Relaxed structures: LuVPO

Biaxial strain was applied to LuVPO in the (100) plane. Positive strain is tensile. Indices refer to the conventional cell of the ordered crystal (Pmma). The atoms and the rest of the lattice relaxed, so that the only stress is the imposed one.

LuVPO (Pmma), spin-polarized, relaxed in HSE06:
{"group": "Pmma", "cell": {"a": 5.631, "b": 4.11, "c": 5.939}, "sites": [["Lu", "2e", 0.25, 0, 0.8278], ["O", "2f", 0.25, 0.5, 0.7526], ["P", "2e", 0.25, 0, 0.2994], ["V", "2d", 0, 0.5, 0.5]]}

LuVPO (Pmma), spin-polarized, relaxed in HSEsol:
{"group": "Pmma", "cell": {"a": 5.566, "b": 4.072, "c": 5.891}, "sites": [["Lu", "2e", 0.25, 0, 0.8286], ["O", "2f", 0.25, 0.5, 0.7523], ["P", "2e", 0.25, 0, 0.3007], ["V", "2d", 0, 0.5, 0.5]]}

LuVPO (Pmma), -1% biaxial strain in the (100) plane, spin-polarized, relaxed in HSE06:
{"group": "Pmma", "cell": {"a": 5.663, "b": 4.07, "c": 5.879}, "sites": [["Lu", "2e", 0.25, 0, 0.8307], ["O", "2f", 0.25, 0.5, 0.7526], ["P", "2e", 0.25, 0, 0.3004], ["V", "2d", 0, 0.5, 0.5]]}

LuVPO (Pmma), -1% biaxial strain in the (100) plane, spin-polarized, relaxed in PBEsol:
{"group": "Pmma", "cell": {"a": 5.483, "b": 3.971, "c": 5.879}, "sites": [["Lu", "2e", 0.25, 0, 0.8383], ["O", "2f", 0.25, 0.5, 0.7473], ["P", "2e", 0.25, 0, 0.3059], ["V", "2d", 0, 0.5, 0.5]]}

LuVPO (Pmma), -1% biaxial strain in the (100) plane, spin-polarized, relaxed in r2SCAN:
{"group": "Pmma", "cell": {"a": 5.621, "b": 4.028, "c": 5.906}, "sites": [["Lu", "2e", 0.25, 0, 0.8351], ["O", "2f", 0.25, 0.5, 0.7508], ["P", "2e", 0.25, 0, 0.2995], ["V", "2d", 0, 0.5, 0.5]]}

LuVPO (Pmma), -1% biaxial strain in the (100) plane, spin-polarized, relaxed in HSEsol:
{"group": "Pmma", "cell": {"a": 5.598, "b": 4.032, "c": 5.83}, "sites": [["Lu", "2e", 0.25, 0, 0.8317], ["O", "2f", 0.25, 0.5, 0.7523], ["P", "2e", 0.25, 0, 0.3017], ["V", "2d", 0, 0.5, 0.5]]}

LuVPO (Pmma), +1% biaxial strain in the (100) plane, spin-polarized, relaxed in HSE06:
{"group": "Pmma", "cell": {"a": 5.602, "b": 4.152, "c": 5.998}, "sites": [["Lu", "2e", 0.25, 0, 0.8246], ["O", "2f", 0.25, 0.5, 0.7524], ["P", "2e", 0.25, 0, 0.2987], ["V", "2d", 0, 0.5, 0.5]]}

LuVPO (Pmma), +1% biaxial strain in the (100) plane, spin-polarized, relaxed in PBEsol:
{"group": "Pmma", "cell": {"a": 5.404, "b": 4.052, "c": 5.998}, "sites": [["Lu", "2e", 0.25, 0, 0.8322], ["O", "2f", 0.25, 0.5, 0.7488], ["P", "2e", 0.25, 0, 0.3055], ["V", "2d", 0, 0.5, 0.5]]}

LuVPO (Pmma), +1% biaxial strain in the (100) plane, spin-polarized, relaxed in r2SCAN:
{"group": "Pmma", "cell": {"a": 5.555, "b": 4.109, "c": 6.025}, "sites": [["Lu", "2e", 0.25, 0, 0.8291], ["O", "2f", 0.25, 0.5, 0.7511], ["P", "2e", 0.25, 0, 0.2976], ["V", "2d", 0, 0.5, 0.5]]}

LuVPO (Pmma), +1% biaxial strain in the (100) plane, spin-polarized, relaxed in HSEsol:
{"group": "Pmma", "cell": {"a": 5.538, "b": 4.114, "c": 5.948}, "sites": [["Lu", "2e", 0.25, 0, 0.8255], ["O", "2f", 0.25, 0.5, 0.7522], ["P", "2e", 0.25, 0, 0.3], ["V", "2d", 0, 0.5, 0.5]]}

LuVPO (Pmma), +2% biaxial strain in the (100) plane, spin-polarized, relaxed in HSE06:
{"group": "Pmma", "cell": {"a": 5.575, "b": 4.193, "c": 6.057}, "sites": [["Lu", "2e", 0.25, 0, 0.8214], ["O", "2f", 0.25, 0.5, 0.7518], ["P", "2e", 0.25, 0, 0.2983], ["V", "2d", 0, 0.5, 0.5]]}

LuVPO (Pmma), +2% biaxial strain in the (100) plane, spin-polarized, relaxed in PBEsol:
{"group": "Pmma", "cell": {"a": 5.365, "b": 4.092, "c": 6.057}, "sites": [["Lu", "2e", 0.25, 0, 0.8291], ["O", "2f", 0.25, 0.5, 0.7493], ["P", "2e", 0.25, 0, 0.3063], ["V", "2d", 0, 0.5, 0.5]]}

LuVPO (Pmma), +2% biaxial strain in the (100) plane, spin-polarized, relaxed in r2SCAN:
{"group": "Pmma", "cell": {"a": 5.525, "b": 4.15, "c": 6.085}, "sites": [["Lu", "2e", 0.25, 0, 0.826], ["O", "2f", 0.25, 0.5, 0.7509], ["P", "2e", 0.25, 0, 0.2972], ["V", "2d", 0, 0.5, 0.5]]}

LuVPO (Pmma), +2% biaxial strain in the (100) plane, spin-polarized, relaxed in HSEsol:
{"group": "Pmma", "cell": {"a": 5.511, "b": 4.154, "c": 6.007}, "sites": [["Lu", "2e", 0.25, 0, 0.8222], ["O", "2f", 0.25, 0.5, 0.7518], ["P", "2e", 0.25, 0, 0.2997], ["V", "2d", 0, 0.5, 0.5]]}

LuVPO (Pmma), +2% biaxial strain in the (100) plane, other dimensions held, spin-polarized, relaxed in HSE06:
{"group": "Pmma", "cell": {"a": 5.631, "b": 4.193, "c": 6.057}, "sites": [["Lu", "2e", 0.25, 0, 0.821], ["O", "2f", 0.25, 0.5, 0.7503], ["P", "2e", 0.25, 0, 0.2976], ["V", "2d", 0, 0.5, 0.5]]}

LuVPO (Pmma), +2% biaxial strain in the (100) plane, other dimensions held, spin-polarized, relaxed in PBEsol:
{"group": "Pmma", "cell": {"a": 5.443, "b": 4.092, "c": 6.057}, "sites": [["Lu", "2e", 0.25, 0, 0.8282], ["O", "2f", 0.25, 0.5, 0.7468], ["P", "2e", 0.25, 0, 0.3045], ["V", "2d", 0, 0.5, 0.5]]}

LuVPO (Pmma), +2% biaxial strain in the (100) plane, other dimensions held, spin-polarized, relaxed in r2SCAN:
{"group": "Pmma", "cell": {"a": 5.586, "b": 4.15, "c": 6.085}, "sites": [["Lu", "2e", 0.25, 0, 0.8256], ["O", "2f", 0.25, 0.5, 0.7492], ["P", "2e", 0.25, 0, 0.2964], ["V", "2d", 0, 0.5, 0.5]]}

LuVPO (Pmma), +2% biaxial strain in the (100) plane, other dimensions held, spin-polarized, relaxed in HSEsol:
{"group": "Pmma", "cell": {"a": 5.567, "b": 4.154, "c": 6.007}, "sites": [["Lu", "2e", 0.25, 0, 0.8218], ["O", "2f", 0.25, 0.5, 0.7502], ["P", "2e", 0.25, 0, 0.299], ["V", "2d", 0, 0.5, 0.5]]}
